Relaxed structures: ZrTiSn2S8

Biaxial strain was applied to a sheet of ZrTiSn2S8 in its plane. Positive strain is tensile. Only the atoms relaxed in the strained cells.

A sheet of ZrTiSn2S8, relaxed in PBE (GPAW):
12
Lattice="0 -7.2308 0 6.3775 3.6154 0 0 0 15.9149" pbc="T T F"
S 2.15 -3.615 6.47
S 5.398 -1.88 6.52
S 2.078 0 6.526
S 5.398 1.88 6.52
Zr 0 -3.615 7.957
Sn 3.189 -1.808 7.957
Ti 0 0 7.957
Sn 3.189 1.808 7.957
S 0.98 -5.495 9.395
S 4.299 -3.615 9.389
S 0.98 -1.736 9.395
S 4.228 0 9.444

A sheet of ZrTiSn2S8, -3% biaxial strain in its plane, relaxed in PBE (GPAW):
12
Lattice="0 -7.0139 0 6.1862 3.507 0 0 0 15.9149" pbc="T T F"
S 2.08 -3.507 6.421
S 5.232 -1.824 6.47
S 2.007 0 6.483
S 5.232 1.824 6.47
Zr 0 -3.507 7.957
Sn 3.093 -1.753 7.957
Ti 0 0 7.957
Sn 3.093 1.753 7.957
S 0.954 -5.331 9.445
S 4.179 -3.507 9.432
S 0.954 -1.683 9.445
S 4.106 0 9.494

A sheet of ZrTiSn2S8, -3% biaxial strain in its plane, relaxed in LDA (CP2K):
12
Lattice="0 -6.8304 0 6.0448 3.4152 0 0 0 15.9149" pbc="T T F"
S 2.025 -3.415 6.426
S 5.107 -1.782 6.475
S 1.948 0 6.495
S 5.107 1.782 6.475
Zr 0 -3.415 7.957
Sn 3.022 -1.708 7.957
Ti 0 0 7.957
Sn 3.022 1.708 7.957
S 0.938 -5.197 9.44
S 4.097 -3.415 9.42
S 0.938 -1.633 9.44
S 4.02 0 9.489

A sheet of ZrTiSn2S8, -1.5% biaxial strain in its plane, relaxed in PBE (GPAW):
12
Lattice="0 -7.1224 0 6.2818 3.5612 0 0 0 15.9149" pbc="T T F"
S 2.118 -3.561 6.446
S 5.317 -1.852 6.495
S 2.045 0 6.505
S 5.317 1.852 6.495
Zr 0 -3.561 7.957
Sn 3.141 -1.781 7.957
Ti 0 0 7.957
Sn 3.141 1.781 7.957
S 0.965 -5.413 9.42
S 4.236 -3.561 9.41
S 0.965 -1.709 9.42
S 4.163 0 9.469

A sheet of ZrTiSn2S8, -1.5% biaxial strain in its plane, relaxed in LDA (CP2K):
12
Lattice="0 -6.936 0 6.1382 3.468 0 0 0 15.9149" pbc="T T F"
S 2.058 -3.468 6.45
S 5.189 -1.81 6.497
S 1.979 0 6.516
S 5.189 1.81 6.497
Zr 0 -3.468 7.957
Sn 3.069 -1.734 7.957
Ti 0 0 7.957
Sn 3.069 1.734 7.957
S 0.95 -5.278 9.417
S 4.159 -3.468 9.399
S 0.95 -1.658 9.417
S 4.081 0 9.465

A sheet of ZrTiSn2S8, +1.5% biaxial strain in its plane, relaxed in PBE (GPAW):
12
Lattice="0 -7.3393 0 6.4731 3.6696 0 0 0 15.9149" pbc="T T F"
S 2.181 -3.67 6.495
S 5.478 -1.907 6.546
S 2.11 0 6.547
S 5.478 1.907 6.546
Zr 0 -3.67 7.957
Sn 3.237 -1.835 7.957
Ti 0 0 7.957
Sn 3.237 1.835 7.957
S 0.995 -5.577 9.369
S 4.363 -3.67 9.368
S 0.995 -1.762 9.369
S 4.293 0 9.42

A sheet of ZrTiSn2S8, +1.5% biaxial strain in its plane, relaxed in LDA (CP2K):
12
Lattice="0 -7.1473 0 6.3252 3.5736 0 0 0 15.9149" pbc="T T F"
S 2.125 -3.574 6.5
S 5.353 -1.865 6.546
S 5.353 1.865 6.546
S 2.046 0 6.558
Zr 0 -3.574 7.957
Sn 3.163 -1.787 7.957
Ti 0 0 7.957
Sn 3.163 1.787 7.957
S 0.972 -5.438 9.369
S 4.28 -3.574 9.357
S 0.972 -1.709 9.369
S 4.2 0 9.415

A sheet of ZrTiSn2S8, +3% biaxial strain in its plane, relaxed in PBE (GPAW):
12
Lattice="0 -7.4478 0 6.5688 3.7239 0 0 0 15.9149" pbc="T T F"
S 2.21 -3.724 6.52
S 5.558 -1.935 6.574
S 2.142 0 6.568
S 5.558 1.935 6.574
Zr 0 -3.724 7.957
Sn 3.284 -1.862 7.957
Ti 0 0 7.957
Sn 3.284 1.862 7.957
S 1.011 -5.659 9.341
S 4.427 -3.724 9.347
S 1.011 -1.789 9.341
S 4.359 0 9.395

A sheet of ZrTiSn2S8, +3% biaxial strain in its plane, relaxed in r2SCAN (VASP):
12
Lattice="0 -7.4285 0 6.5325 3.7143 0 0 0 15.9149" pbc="T T F"
S 2.212 -3.714 6.533
S 5.51 -1.932 6.583
S 2.138 0 6.58
S 5.51 1.932 6.583
Zr 0 -3.714 7.957
Sn 3.266 -1.857 7.957
Ti 0 0 7.957
Sn 3.266 1.857 7.957
S 1.023 -5.646 9.332
S 4.394 -3.714 9.335
S 1.023 -1.782 9.332
S 4.321 0 9.382

A sheet of ZrTiSn2S8, +3% biaxial strain in its plane, relaxed in LDA (CP2K):
12
Lattice="0 -7.2529 0 6.4187 3.6264 0 0 0 15.9149" pbc="T T F"
S 2.163 -3.626 6.526
S 5.437 -1.892 6.575
S 2.084 0 6.579
S 5.437 1.892 6.575
Zr 0 -3.626 7.957
Sn 3.209 -1.813 7.957
Ti 0 0 7.957
Sn 3.209 1.813 7.957
S 0.981 -5.518 9.34
S 4.335 -3.626 9.336
S 0.981 -1.734 9.34
S 4.256 0 9.389
